Relaxed structures: Li2PdIn

One point defect at a time was put into Li2PdIn: Li vacancy (next to 4 In and 4 Li); In-on-Li antisite (next to 4 In and 4 Li); Li-on-Pd antisite. The perfect cell has 32 atoms. Its lattice was held, and the atoms relaxed.

A neutral Li vacancy (next to 4 In and 4 Li) in Li2PdIn (F-43m), 32-atom cell, relaxed in PBE (GPAW):
{"group": "F-43m", "cell": {"a": 12.816}, "sites": [["In", "16e", 0.1236, 0.1236, 0.6236], ["In", "16e", 0.132, 0.132, 0.132], ["Li", "4d", 0.25, 0.25, 0.75], ["Li", "16e", 0.1237, 0.1237, 0.8763], ["Li", "16e", 0.1303, 0.1303, 0.3697], ["Li", "24f", 0, 0, 0.2475], ["Pd", "4a", 0, 0, 0], ["Pd", "4b", 0, 0, 0.5], ["Pd", "24g", 0.0056, 0.25, 0.75]]}

A neutral In-on-Li antisite (next to 4 In and 4 Li) in Li2PdIn (F-43m), 32-atom cell, relaxed in PBE (GPAW):
{"group": "F-43m", "cell": {"a": 12.816}, "sites": [["In", "4c", 0.25, 0.25, 0.25], ["In", "16e", 0.1205, 0.1205, 0.1205], ["In", "16e", 0.1258, 0.1258, 0.6258], ["Li", "4d", 0.25, 0.25, 0.75], ["Li", "16e", 0.1217, 0.1217, 0.3783], ["Li", "16e", 0.1263, 0.1263, 0.8737], ["Li", "24f", 0, 0, 0.2515], ["Pd", "4a", 0, 0, 0], ["Pd", "4b", 0, 0, 0.5], ["Pd", "24g", 0.0024, 0.25, 0.25]]}

A neutral Li-on-Pd antisite in Li2PdIn (F-43m), 32-atom cell, relaxed in PBE (GPAW):
{"group": "F-43m", "cell": {"a": 12.816}, "sites": [["In", "16e", 0.1246, 0.1246, 0.1246], ["In", "16e", 0.1263, 0.1263, 0.6263], ["Li", "4b", 0, 0, 0.5], ["Li", "4c", 0.25, 0.25, 0.25], ["Li", "4d", 0.25, 0.25, 0.75], ["Li", "16e", 0.126, 0.126, 0.874], ["Li", "16e", 0.127, 0.127, 0.373], ["Li", "24f", 0, 0, 0.2477], ["Pd", "4a", 0, 0, 0], ["Pd", "24g", 0.0006, 0.25, 0.25]]}
